Relaxed structures: MgCd2Zn3O6

In MgCd2Zn3O6, a fraction x of the Cd atoms was replaced by Cu. Every composition used one cell of 12 atoms with 2 of these sites, and the atoms and the lattice relaxed.

MgCd2Zn3O6 (P31m), relaxed in r2SCAN:
{"group": "P31m", "cell": {"a": 5.816, "c": 5.395}, "sites": [["Cd", "2b", "1/3", "2/3", 0.0006], ["Mg", "1a", 0, 0, 0.9996], ["O", "1a", 0, 0, 0.3677], ["O", "2b", "1/3", "2/3", 0.4118], ["O", "3c", 0, 0.6945, 0.8626], ["Zn", "3c", 0, 0.6748, 0.5007]]}

MgCd2Zn3O6 (P31m), relaxed in r2SCAN+D3(BJ):
{"group": "P31m", "cell": {"a": 5.795, "c": 5.376}, "sites": [["Cd", "2b", "1/3", "2/3", 0.0009], ["Mg", "1a", 0, 0, 0.9998], ["O", "1a", 0, 0, 0.3675], ["O", "2b", "1/3", "2/3", 0.4122], ["O", "3c", 0, 0.6946, 0.8624], ["Zn", "3c", 0, 0.6749, 0.5004]]}

MgCdCuZn3O6 (P3), spin-polarized, relaxed in PBEsol:
{"group": "P3", "cell": {"a": 5.667, "c": 5.335}, "sites": [["Cd", "1c", "2/3", "1/3", 0.9985], ["Cu", "1b", "1/3", "2/3", 0.0043], ["Mg", "1a", 0, 0, 0.003], ["O", "1a", 0, 0, 0.3739], ["O", "1b", "1/3", "2/3", 0.3765], ["O", "1c", "2/3", "1/3", 0.4135], ["O", "3d", 0.0297, 0.6953, 0.8688], ["Zn", "3d", 0.0092, 0.6745, 0.5019]]}

MgCdCuZn3O6 (P3), spin-polarized, relaxed in r2SCAN+D3(BJ):
{"group": "P3", "cell": {"a": 5.657, "c": 5.319}, "sites": [["Cd", "1c", "2/3", "1/3", 0.9977], ["Cu", "1b", "1/3", "2/3", 0.0039], ["Mg", "1a", 0, 0, 0.0022], ["O", "1a", 0, 0, 0.3715], ["O", "1b", "1/3", "2/3", 0.3792], ["O", "1c", "2/3", "1/3", 0.4152], ["O", "3d", 0.0309, 0.6976, 0.8692], ["Zn", "3d", 0.0092, 0.6753, 0.5015]]}

MgCu2Zn3O6 (P31m), spin-polarized, relaxed in PBEsol:
{"group": "P31m", "cell": {"a": 5.545, "c": 5.251}, "sites": [["Cu", "2b", "1/3", "2/3", 0.9973], ["Mg", "1a", 0, 0, 0.0064], ["O", "1a", 0, 0, 0.382], ["O", "2b", "1/3", "2/3", 0.3772], ["O", "3c", 0, 0.6637, 0.8785], ["Zn", "3c", 0, 0.6638, 0.503]]}

MgCu2Zn3O6 (P31m), spin-polarized, relaxed in r2SCAN+D3(BJ):
{"group": "P31m", "cell": {"a": 5.516, "c": 5.273}, "sites": [["Cu", "2b", "1/3", "2/3", 0.9994], ["Mg", "1a", 0, 0, 0.0059], ["O", "1a", 0, 0, 0.3773], ["O", "2b", "1/3", "2/3", 0.3797], ["O", "3c", 0, 0.6645, 0.8769], ["Zn", "3c", 0, 0.6649, 0.5033]]}
